Relaxed structures: ScTaC2

One point defect at a time was put into ScTaC2: C vacancy; Ta vacancy; Sc-on-Ta antisite. The perfect cell has 28 atoms. Its lattice was held, and the atoms relaxed.

A neutral Ta vacancy in ScTaC2 (R-3m), 28-atom cell, relaxed in PBEsol (GPAW):
{"group": "R-3", "cell": {"a": 8.389, "c": 15.77}, "sites": [["C", "6c", 0, 0, 0.2526], ["C", "18f", 0.045, 0.2371, 0.4118], ["C", "18f", 0.0509, 0.2527, 0.9199], ["Sc", "3b", 0, 0, 0.5], ["Sc", "18f", 0.0504, 0.236, 0.1635], ["Ta", "18f", 0.0511, 0.2414, 0.6668]]}
